Tetragonal Se7S from first principles

Se7S was derived from Te (P21212) by replacing Te by S, then replacing 87.5% of the S by Se in an ordered pattern.

Method
PBE: plane-wave DFT, gave the structure
PET-OMat-S: machine-learned potential, relaxed for itself

Computing times, on virtual CPUs of a shared Intel Xeon (Granite Rapids) server
Method | k-points | Work | Runs | Total CPU time
PBE | 9×9×9 | 5 cells of 8 atoms, relaxed | 38 | 28 min
r2SCAN+rVV10 | 9×9×9 | 5 cells of 8 atoms, fixed geometry | 8 | 15 min
PET-OMat-S | n/a | 5 cells of 8 atoms, relaxed, some with phonons | 50 | under 20 s
This crystal was computed as one of a series. A total includes any relaxation, mostly from another method's geometry, and further runs for band edges, spin states, other properties or references, whose cells and meshes can differ.

A machine-learned potential finds that this structure, once disturbed, distorts and gains at least 170 meV per atom. The formation energy's elemental references include the S8 molecule. The density of states is a broadened average over interpolated bands, and can be 20% or more from the value at the Fermi level itself.

Structure
The crystal is tetragonal (I4/mmm). Its primitive cell in POSCAR format:
Se7S
1.0
0 0 5.5668
3.9789 -3.9787 2.7834
3.9789 3.9787 2.7834
Se S
7 1
Direct
0.8743 0.2514 0
0.8743 0.75 0.5014
0.125 0.25 0.5
0.125 0.75 0
0.3757 0.2486 0
0.3757 0.75 0.4986
0.625 0.25 0.5
0.625 0.75 0

Stability
At 0 K, PET-OMat-S finds it unstable, with imaginary vibration at the zone centre (down to 39i cm⁻¹). In PBE it is unstable against its elements.

Properties
Method | Formation energy (eV/atom) | Volume per atom (Å³) | Density of states within 0.4 eV of E_F (states/eV per atom)
PBE | 0.235 | 22.03 | 0.55
PET-OMat-S | 0.248 | 22.04 | n/a

It has no band gap in PBE, and the states at the Fermi level are mainly Se p.